Relaxed structures: AgAlS2

In AgAlS2, one Ag atom in 9 was replaced by Ca, In or Bi. All runs used one cell of 36 atoms, in which the atoms and the lattice relaxed.

Ca substituting for Ag in AgAlS2 (P3m1), 1 in 9, relaxed in r2SCAN:
{"group": "R3m", "cell": {"a": 10.591, "c": 21.031}, "sites": [["Ag", "3a", 0, 0, 0.3228], ["Ag", "3a", 0, 0, 0.6693], ["Ag", "18c", 0.0016, 0.2783, 0.3292], ["Al", "9b", 0.2181, 0.109, 0.8197], ["Al", "9b", 0.2184, 0.4368, 0.8176], ["Al", "9b", 0.2217, 0.1108, 0.494], ["Ca", "3a", 0, 0, 0.0071], ["S", "3a", 0, 0, 0.2012], ["S", "3a", 0, 0, 0.5536], ["S", "3a", 0, 0, 0.8803], ["S", "9b", 0.0993, 0.5496, 0.7501], ["S", "9b", 0.1105, 0.221, 0.7536], ["S", "9b", 0.1108, 0.5554, 0.096], ["S", "18c", 0.0031, 0.3339, 0.8821]]}

Ca substituting for Ag in AgAlS2 (P3m1), 1 in 9, relaxed in PBEsol:
{"group": "R3m", "cell": {"a": 10.533, "c": 20.575}, "sites": [["Ag", "3a", 0, 0, 0.3272], ["Ag", "3a", 0, 0, 0.6702], ["Ag", "18c", 0.0011, 0.2838, 0.3305], ["Al", "9b", 0.2178, 0.1089, 0.8173], ["Al", "9b", 0.219, 0.438, 0.8185], ["Al", "9b", 0.222, 0.444, 0.1612], ["Ca", "3a", 0, 0, 0.0063], ["S", "3a", 0, 0, 0.2069], ["S", "3a", 0, 0, 0.5543], ["S", "3a", 0, 0, 0.8785], ["S", "9b", 0.1003, 0.5502, 0.7506], ["S", "9b", 0.1096, 0.2192, 0.4264], ["S", "9b", 0.1097, 0.5548, 0.4164], ["S", "18c", 0.002, 0.3313, 0.8828]]}

In substituting for Ag in AgAlS2 (P3m1), 1 in 9, relaxed in r2SCAN:
{"group": "R3m", "cell": {"a": 10.575, "c": 20.906}, "sites": [["Ag", "3a", 0, 0, 0.334], ["Ag", "3a", 0, 0, 0.6689], ["Ag", "18c", 0.0062, 0.3031, 0.9983], ["Al", "9b", 0.218, 0.109, 0.4912], ["Al", "9b", 0.2195, 0.4391, 0.4802], ["Al", "9b", 0.2209, 0.4417, 0.8254], ["In", "3a", 0, 0, 0.9904], ["S", "3a", 0, 0, 0.2175], ["S", "3a", 0, 0, 0.5523], ["S", "3a", 0, 0, 0.8627], ["S", "9b", 0.1011, 0.5506, 0.4148], ["S", "9b", 0.104, 0.552, 0.7622], ["S", "9b", 0.1089, 0.2178, 0.4214], ["S", "18c", 0.0059, 0.3374, 0.549]]}

In substituting for Ag in AgAlS2 (P3m1), 1 in 9, relaxed in PBEsol:
{"group": "R3m", "cell": {"a": 10.522, "c": 20.63}, "sites": [["Ag", "3a", 0, 0, 0.3352], ["Ag", "3a", 0, 0, 0.6713], ["Ag", "18c", 0.0052, 0.2925, 0.9983], ["Al", "9b", 0.2158, 0.1079, 0.4917], ["Al", "9b", 0.2186, 0.4373, 0.4788], ["Al", "9b", 0.2207, 0.4413, 0.8262], ["In", "3a", 0, 0, 0.9885], ["S", "3a", 0, 0, 0.219], ["S", "3a", 0, 0, 0.555], ["S", "3a", 0, 0, 0.8608], ["S", "9b", 0.0994, 0.5497, 0.4126], ["S", "9b", 0.1031, 0.5515, 0.7627], ["S", "9b", 0.1079, 0.2158, 0.42], ["S", "18c", 0.0071, 0.3377, 0.5499]]}

Bi substituting for Ag in AgAlS2 (P3m1), 1 in 9, spin-polarized, relaxed in r2SCAN:
{"group": "R3m", "cell": {"a": 10.579, "c": 21.03}, "sites": [["Ag", "3a", 0, 0, 0.3341], ["Ag", "3a", 0, 0, 0.6678], ["Ag", "18c", 0.0348, 0.3647, 0.6647], ["Al", "9b", 0.2172, 0.4344, 0.4809], ["Al", "9b", 0.2185, 0.1093, 0.4905], ["Al", "9b", 0.2216, 0.4432, 0.8258], ["Bi", "3a", 0, 0, 0.984], ["S", "3a", 0, 0, 0.2184], ["S", "3a", 0, 0, 0.5514], ["S", "3a", 0, 0, 0.8634], ["S", "9b", 0.1046, 0.5523, 0.4173], ["S", "9b", 0.1059, 0.553, 0.7627], ["S", "9b", 0.1086, 0.2172, 0.4211], ["S", "18c", 0.0047, 0.3359, 0.5488]]}

Bi substituting for Ag in AgAlS2 (P3m1), 1 in 9, spin-polarized, relaxed in PBEsol:
{"group": "R3m", "cell": {"a": 10.53, "c": 20.722}, "sites": [["Ag", "3a", 0, 0, 0.3348], ["Ag", "3a", 0, 0, 0.6702], ["Ag", "18c", 0.0449, 0.3747, 0.6645], ["Al", "9b", 0.2158, 0.1079, 0.4907], ["Al", "9b", 0.2169, 0.4338, 0.4801], ["Al", "9b", 0.221, 0.4421, 0.8263], ["Bi", "3a", 0, 0, 0.9854], ["S", "3a", 0, 0, 0.2191], ["S", "3a", 0, 0, 0.5541], ["S", "3a", 0, 0, 0.8629], ["S", "9b", 0.1039, 0.552, 0.4156], ["S", "9b", 0.1043, 0.5522, 0.7623], ["S", "9b", 0.1078, 0.2156, 0.4196], ["S", "18c", 0.005, 0.3356, 0.5496]]}
